Relaxed structures: AgInTe2

The amount of Ta in AgInTe2 was varied, by putting it in place of one Ag atom in cells of 32 and 16 atoms. In each cell the atoms and the lattice relaxed.

Ta substituting for Ag in AgInTe2 (I-42d), 12.5% Ta, spin-polarized, relaxed in r2SCAN (VASP):
{"group": "I-4", "cell": {"a": 9.258, "c": 25.811}, "sites": [["Ag", "2a", 0, 0, 0], ["Ag", "2c", 0, 0.5, 0.25], ["Ag", "2d", 0, 0.5, 0.75], ["Ag", "8g", 0.2352, 0.7463, 0.8745], ["In", "4e", 0, 0, 0.2469], ["In", "4f", 0, 0.5, 0.003], ["In", "8g", 0.2441, 0.7489, 0.6272], ["Ta", "2b", 0, 0, 0.5], ["Te", "8g", 0.0036, 0.2555, 0.1862], ["Te", "8g", 0.0053, 0.2504, 0.69], ["Te", "8g", 0.006, 0.248, 0.9379], ["Te", "8g", 0.0083, 0.7726, 0.436]]}

Ta substituting for Ag in AgInTe2 (I-42d), 12.5% Ta, spin-polarized, relaxed in PBEsol (VASP) (doubtful):
{"group": "I-4", "cell": {"a": 9.148, "c": 25.626}, "sites": [["Ag", "2a", 0, 0, 0], ["Ag", "2c", 0, 0.5, 0.25], ["Ag", "2d", 0, 0.5, 0.75], ["Ag", "8g", 0.2375, 0.7458, 0.8748], ["In", "4e", 0, 0, 0.2471], ["In", "4f", 0, 0.5, 0.0019], ["In", "8g", 0.2458, 0.7493, 0.6274], ["Ta", "2b", 0, 0, 0.5], ["Te", "8g", 0.0029, 0.2448, 0.9377], ["Te", "8g", 0.0079, 0.2529, 0.6898], ["Te", "8g", 0.0079, 0.258, 0.1863], ["Te", "8g", 0.0104, 0.7722, 0.4368]]}

Ta substituting for Ag in AgInTe2 (I-42d), 25% Ta, relaxed in r2SCAN (VASP):
16
Lattice="3.305 -3.2553 -6.5238 3.305 -3.2553 6.5238 -6.6255 -6.5257 0" pbc="T T T"
Ag -3.317 -6.522 -3.179
In -0.004 -3.259 -3.192
Te 1.743 -5.157 -1.706
Te -1.684 -8.14 -1.598
Ag -0.091 -12.839 0.001
In 3.287 -9.698 -0.013
Ag 0.068 -6.715 0.001
In 3.315 -3.33 -0.013
Te -1.427 -4.833 1.583
Te 1.419 -1.685 1.583
Te -1.653 -11.367 1.72
Te 1.63 -8.188 1.72
In -3.317 -6.522 3.242
Ta -0.004 -3.259 3.156
Te 1.554 -4.616 4.818
Te -1.644 -8.159 4.926

Ta substituting for Ag in AgInTe2 (I-42d), 25% Ta, relaxed in PBEsol (VASP):
16
Lattice="3.2718 -3.2271 -6.4629 3.2718 -3.2271 6.4629 -6.541 -6.4509 0" pbc="T T T"
Ag -3.27 -6.452 -3.149
In 0.001 -3.226 -3.14
Te 1.721 -5.139 -1.679
Te -1.648 -8.025 -1.593
Ag -0.075 -12.716 0.002
In 3.255 -9.6 -0.009
Ag 0.079 -6.642 0.002
In 3.29 -3.307 -0.009
Te -1.398 -4.814 1.548
Te 1.399 -1.638 1.548
Te -1.585 -11.257 1.712
Te 1.589 -8.101 1.712
Ta 0.001 -3.226 3.109
In -3.27 -6.452 3.218
Te 1.552 -4.54 4.784
Te -1.62 -8.106 4.87
